Relaxed structures: NbPt3

Biaxial strain was applied to NbPt3 in the (001) plane. Positive strain is tensile. The atoms and the rest of the lattice relaxed, so that the only stress is the imposed one.

NbPt3 (Pmmn), -1% biaxial strain in the (001) plane, relaxed in r2SCAN (VASP):
{"group": "Pmmn", "origin": 2, "cell": {"a": 4.544, "b": 5.517, "c": 4.944}, "sites": [["Nb", "2a", 0.25, 0.25, 0.158], ["Pt", "2b", 0.25, 0.75, 0.158], ["Pt", "4e", 0.25, 0.0003, 0.6642]]}

NbPt3 (Pmmn), -1% biaxial strain in the (001) plane, relaxed in PBEsol (VASP):
{"group": "Pmmn", "origin": 2, "cell": {"a": 4.507, "b": 5.484, "c": 4.915}, "sites": [["Nb", "2a", 0.25, 0.25, 0.1587], ["Pt", "2b", 0.25, 0.75, 0.1592], ["Pt", "4e", 0.25, 0.0003, 0.6642]]}

NbPt3 (Pmmn), -0.5% biaxial strain in the (001) plane, relaxed in r2SCAN (VASP):
{"group": "Pmmn", "origin": 2, "cell": {"a": 4.567, "b": 5.544, "c": 4.921}, "sites": [["Nb", "2a", 0.25, 0.25, 0.1583], ["Pt", "2b", 0.25, 0.75, 0.1588], ["Pt", "4e", 0.25, 0.0002, 0.6648]]}

NbPt3 (Pmmn), -0.5% biaxial strain in the (001) plane, relaxed in PBEsol (VASP):
{"group": "Pmmn", "origin": 2, "cell": {"a": 4.53, "b": 5.511, "c": 4.892}, "sites": [["Nb", "2a", 0.25, 0.25, 0.1591], ["Pt", "2b", 0.25, 0.75, 0.16], ["Pt", "4e", 0.25, 0.0002, 0.6648]]}

NbPt3 (Pmmn), +0.5% biaxial strain in the (001) plane, relaxed in r2SCAN (VASP):
{"group": "Pmmn", "origin": 2, "cell": {"a": 4.613, "b": 5.6, "c": 4.877}, "sites": [["Nb", "2a", 0.25, 0.25, 0.1589], ["Pt", "2b", 0.25, 0.75, 0.16], ["Pt", "4e", 0.25, 0.5, 0.6659]]}

NbPt3 (Pmmn), +0.5% biaxial strain in the (001) plane, relaxed in PBEsol (VASP):
{"group": "Pmmn", "origin": 2, "cell": {"a": 4.576, "b": 5.567, "c": 4.85}, "sites": [["Nb", "2a", 0.25, 0.25, 0.1598], ["Pt", "2b", 0.25, 0.75, 0.1612], ["Pt", "4e", 0.25, 0.5, 0.666]]}

NbPt3 (Pmmn), +1% biaxial strain in the (001) plane, relaxed in r2SCAN (VASP):
{"group": "Pmmn", "origin": 2, "cell": {"a": 4.636, "b": 5.628, "c": 4.856}, "sites": [["Nb", "2a", 0.25, 0.25, 0.1591], ["Pt", "2b", 0.25, 0.75, 0.1605], ["Pt", "4e", 0.25, 0.5002, 0.6664]]}

NbPt3 (Pmmn), +1% biaxial strain in the (001) plane, relaxed in PBEsol (VASP):
{"group": "Pmmn", "origin": 2, "cell": {"a": 4.598, "b": 5.594, "c": 4.829}, "sites": [["Nb", "2a", 0.25, 0.25, 0.1599], ["Pt", "2b", 0.25, 0.75, 0.1616], ["Pt", "4e", 0.25, 0.5002, 0.6665]]}

NbPt3 (Pmmn), +1% biaxial strain in the (001) plane, other dimensions held, relaxed in r2SCAN (VASP):
{"group": "Pmmn", "origin": 2, "cell": {"a": 4.636, "b": 5.628, "c": 4.899}, "sites": [["Nb", "2a", 0.25, 0.25, 0.1585], ["Pt", "2b", 0.25, 0.75, 0.1595], ["Pt", "4e", 0.25, 0.5001, 0.6661]]}

NbPt3 (Pmmn), +1% biaxial strain in the (001) plane, other dimensions held, relaxed in PBEsol (VASP):
{"group": "Pmmn", "origin": 2, "cell": {"a": 4.598, "b": 5.594, "c": 4.871}, "sites": [["Nb", "2a", 0.25, 0.25, 0.1595], ["Pt", "2b", 0.25, 0.75, 0.1609], ["Pt", "4e", 0.25, 0.5001, 0.6662]]}
